Relaxed structures: Pb7S3SeTe3

One point defect at a time was put into Pb7S3SeTe3: Pb-on-S antisite (site 3 of 3); Te vacancy (site 1 of 3); Pb vacancy (site 6 of 7). The perfect cell has 42 atoms. Its lattice was held, and the atoms relaxed.

A neutral Pb-on-S antisite (site 3 of 3) in Pb7S3SeTe3 (Cm), 42-atom cell, spin-polarized, relaxed in r2SCAN:
42
Lattice="6.6252 3.825 0.0024 6.6206 -3.8171 0.0012 -2.2152 -1.2789 -25.1937" pbc="T T T"
Pb 4.39 2.535 -25.103
Pb 2.203 -1.272 -25.04
Pb 6.62 -1.273 -25.039
Te 4.406 -2.605 -23.078
Te 2.254 1.302 -23.123
Te 6.568 1.301 -23.076
Pb 4.409 -0.133 -21.15
Pb 8.71 0.067 -21.149
Pb 0.127 0.073 -21
S 2.186 -1.305 -19.395
S 6.584 -1.272 -19.394
Pb 4.383 2.531 -19.433
Pb 4.567 -2.355 -17.704
Pb 2.161 1.248 -17.683
Pb 6.865 1.316 -17.703
S -0.132 -0.076 -16.071
S 4.354 -0.021 -16.06
S 8.78 -0.036 -16.059
Pb 4.467 2.579 -14.481
Pb 2.284 -1.235 -14.435
Pb 6.694 -1.221 -14.433
Se 4.352 -2.565 -12.693
Se 2.144 1.238 -12.678
Se 6.576 1.234 -12.692
Pb 0.039 0.022 -10.946
Pb 4.455 0.02 -10.95
Pb 8.866 0.031 -10.949
S 2.152 -1.298 -9.321
S 6.572 -1.305 -9.32
S 4.371 2.524 -9.315
Pb 4.418 -2.547 -7.732
Pb 2.217 1.28 -7.73
Pb 6.624 1.282 -7.73
Te -0.021 -0.012 -5.76
Te 4.392 -0.013 -5.748
Te 8.805 -0.007 -5.747
Pb 2.197 -1.27 -3.797
Pb 6.619 -1.28 -3.796
Pb 4.41 2.546 -3.796
Te 4.392 -2.544 -1.827
Te 2.213 1.278 -1.83
Te 6.614 1.259 -1.825

A neutral Pb-on-S antisite (site 3 of 3) in Pb7S3SeTe3 (Cm), 42-atom cell, spin-polarized, relaxed in PBEsol (doubtful):
42
Lattice="6.5356 3.7733 0.004 6.5366 -3.7751 0.002 -2.1899 -1.2644 -24.8515" pbc="T T T"
Pb 4.346 2.509 -24.762
Pb 2.175 -1.251 -24.667
Pb 6.54 -1.266 -24.665
Te 2.239 1.293 -22.771
Te 4.358 -2.57 -22.743
Te 6.489 1.284 -22.741
Pb 4.346 -0.15 -20.776
Pb 0.103 0.059 -20.765
Pb 8.579 0.063 -20.774
S 2.167 -1.286 -19.121
S 6.506 -1.255 -19.119
Pb 4.343 2.508 -19.146
Pb 4.355 -2.37 -17.451
Pb 2.064 1.192 -17.475
Pb 6.662 1.182 -17.449
S -0.073 -0.042 -15.853
S 4.338 -0.003 -15.861
S 8.703 -0.016 -15.859
Pb 2.161 -1.254 -14.257
Pb 6.531 -1.276 -14.255
Pb 4.355 2.514 -14.304
Se 4.336 -2.526 -12.532
Se 2.155 1.244 -12.522
Se 6.516 1.243 -12.53
Pb -0.007 -0.004 -10.817
Pb 4.351 -0.006 -10.811
Pb 8.707 -0.004 -10.809
S 2.169 -1.265 -9.203
S 6.526 -1.264 -9.201
S 4.351 2.512 -9.206
Pb 4.357 -2.518 -7.646
Pb 2.181 1.259 -7.645
Pb 6.535 1.257 -7.644
Te 0.007 0.004 -5.687
Te 4.36 0.002 -5.681
Te 8.718 0 -5.679
Pb 2.181 -1.253 -3.747
Pb 6.542 -1.26 -3.745
Pb 4.369 2.523 -3.74
Te 4.356 -2.5 -1.792
Te 6.549 1.247 -1.79
Te 2.206 1.274 -1.8

A neutral Te vacancy (site 1 of 3) in Pb7S3SeTe3 (Cm), 42-atom cell, relaxed in r2SCAN:
41
Lattice="6.6252 3.825 0.0024 6.6206 -3.8171 0.0012 -2.2152 -1.2789 -25.1937" pbc="T T T"
Pb 6.615 -1.625 -25.107
Pb -1.907 -1.101 -25.116
Pb 1.895 -1.101 -25.109
Te 4.374 -2.526 -23.064
Te 6.62 1.233 -23.063
Te 2.239 1.293 -23.058
Pb -0.006 -0.004 -21.243
Pb 4.409 -0.001 -21.057
Pb 8.824 0.001 -21.056
S 2.255 -1.292 -19.407
S 6.629 -1.218 -19.406
S 4.353 2.513 -19.408
Pb 4.393 -2.544 -17.842
Pb 2.206 1.274 -17.846
Pb 6.614 1.26 -17.84
S -0.011 -0.006 -16.081
S 4.425 -0.006 -16.124
S 8.828 0.018 -16.123
Pb 2.182 -1.285 -14.557
Pb 6.599 -1.285 -14.556
Pb 4.43 2.558 -14.556
Se 4.419 -2.549 -12.694
Se 2.201 1.271 -12.681
Se 6.622 1.284 -12.693
Pb 0.003 0.001 -11.007
Pb 4.396 0.004 -11.003
Pb 8.822 -0.012 -11.002
S 6.655 -1.278 -9.254
S 2.216 -1.24 -9.255
S 4.379 2.528 -9.252
Pb 4.407 -2.545 -7.712
Pb 2.206 1.274 -7.735
Pb 6.62 1.272 -7.711
Te -0.036 -0.021 -5.627
Te 4.456 -0.019 -5.631
Te 8.832 0.051 -5.63
Pb 2.205 -1.332 -3.701
Pb 6.57 -1.241 -3.7
Pb 4.473 2.583 -3.703
Te 4.416 -2.544 -1.702
Te 6.626 1.28 -1.701

A neutral Te vacancy (site 1 of 3) in Pb7S3SeTe3 (Cm), 42-atom cell, relaxed in PBEsol:
41
Lattice="6.5356 3.7733 0.004 6.5366 -3.7751 0.002 -2.1899 -1.2644 -24.8515" pbc="T T T"
Pb 6.524 -1.465 -24.758
Pb -2.028 -1.171 -24.759
Pb 1.995 -1.166 -24.76
Te 4.279 -2.483 -22.787
Te 6.526 1.172 -22.785
Te 2.236 1.291 -22.791
Pb -0.014 -0.008 -20.889
Pb 4.35 -0.008 -20.746
Pb 8.705 -0.004 -20.744
S 2.171 -1.263 -19.189
S 6.529 -1.264 -19.187
S 4.348 2.51 -19.19
Pb 4.353 -2.523 -17.566
Pb 2.165 1.25 -17.565
Pb 6.528 1.256 -17.564
S -0.007 -0.004 -15.929
S 4.352 -0.005 -15.934
S 8.708 -0.004 -15.932
Pb 2.172 -1.265 -14.324
Pb 6.527 -1.261 -14.322
Pb 4.352 2.513 -14.322
Se 4.353 -2.521 -12.543
Se 2.172 1.254 -12.548
Se 6.53 1.255 -12.541
Pb 0.001 0 -10.81
Pb 4.348 -0.002 -10.808
Pb 8.709 -0.009 -10.806
S 2.176 -1.252 -9.158
S 6.541 -1.265 -9.156
S 4.342 2.507 -9.152
Pb 4.352 -2.517 -7.615
Pb 6.533 1.252 -7.613
Pb 2.179 1.258 -7.512
Te -0.063 -0.036 -5.561
Te 4.417 -0.039 -5.564
Te 8.712 0.069 -5.562
Pb 6.634 -1.317 -3.609
Pb 2.177 -1.144 -3.611
Pb 4.266 2.463 -3.614
Te 4.357 -2.518 -1.734
Te 6.534 1.258 -1.732

A neutral Pb vacancy (site 6 of 7) in Pb7S3SeTe3 (Cm), 42-atom cell, relaxed in r2SCAN:
41
Lattice="6.6252 3.825 0.0024 6.6206 -3.8171 0.0012 -2.2152 -1.2789 -25.1937" pbc="T T T"
Pb -2.192 -1.266 -24.949
Pb 2.2 -1.302 -24.943
Pb 6.594 -1.261 -24.942
Te 2.201 1.271 -23.174
Te 4.403 -2.543 -23.036
Te 6.619 1.267 -23.034
Pb 0.042 0.024 -20.873
Pb 4.386 0.02 -20.866
Pb 8.831 -0.029 -20.865
S 2.192 -1.437 -19.484
S 6.472 -1.2 -19.483
S 4.578 2.643 -19.486
Pb 4.42 -2.556 -17.726
Pb 6.617 1.289 -17.725
S -0.172 -0.099 -16.085
S 4.565 -0.078 -16.082
S 8.836 0.175 -16.081
Pb 2.202 -1.263 -14.613
Pb 6.628 -1.278 -14.611
Pb 4.379 2.528 -14.621
Se 4.409 -2.537 -12.732
Se 6.628 1.269 -12.73
Se 2.205 1.273 -12.609
Pb -0.004 -0.003 -11.06
Pb 4.39 -0.002 -11.053
Pb 8.814 -0.015 -11.052
S 2.212 -1.253 -9.295
S 6.641 -1.275 -9.293
S 4.407 2.544 -9.289
Pb 4.405 -2.557 -7.782
Pb 2.191 1.265 -7.779
Pb 6.608 1.276 -7.781
Te -0.004 -0.002 -5.728
Te 4.425 0.007 -5.72
Te 8.84 0.011 -5.719
Pb 2.202 -1.273 -3.771
Pb 6.619 -1.273 -3.769
Pb 4.42 2.552 -3.784
Te 4.409 -2.566 -1.799
Te 2.238 1.292 -1.799
Te 6.603 1.284 -1.797

A neutral Pb vacancy (site 6 of 7) in Pb7S3SeTe3 (Cm), 42-atom cell, relaxed in PBEsol:
41
Lattice="6.5356 3.7733 0.004 6.5366 -3.7751 0.002 -2.1899 -1.2644 -24.8515" pbc="T T T"
Pb 2.171 -1.286 -24.595
Pb 6.508 -1.251 -24.593
Pb 4.366 2.52 -24.601
Te 2.166 1.251 -22.8
Te 4.347 -2.523 -22.684
Te 6.525 1.251 -22.682
Pb 8.707 -0.051 -20.592
Pb 0.042 0.024 -20.595
Pb 4.311 0.018 -20.594
S 2.162 -1.414 -19.196
S 6.393 -1.196 -19.194
S 4.498 2.597 -19.2
Pb 4.356 -2.526 -17.494
Pb 6.527 1.261 -17.492
S -0.149 -0.086 -15.878
S 4.482 -0.072 -15.876
S 8.715 0.142 -15.874
Pb 6.559 -1.279 -14.411
Pb 2.173 -1.228 -14.413
Pb 4.309 2.488 -14.417
Se 4.352 -2.515 -12.574
Se 6.535 1.251 -12.572
Se 2.171 1.253 -12.478
Pb -0.011 -0.007 -10.9
Pb 4.347 -0.005 -10.897
Pb 8.705 -0.008 -10.895
S 2.181 -1.255 -9.192
S 6.54 -1.259 -9.19
S 4.346 2.509 -9.192
Pb 4.355 -2.524 -7.677
Pb 2.172 1.254 -7.678
Pb 6.528 1.258 -7.675
Te -0.007 -0.004 -5.664
Te 4.357 0 -5.659
Te 8.715 -0.002 -5.657
Pb 2.173 -1.259 -3.71
Pb 6.532 -1.264 -3.708
Pb 4.36 2.517 -3.727
Te 4.348 -2.534 -1.764
Te 2.202 1.271 -1.765
Te 6.516 1.258 -1.762
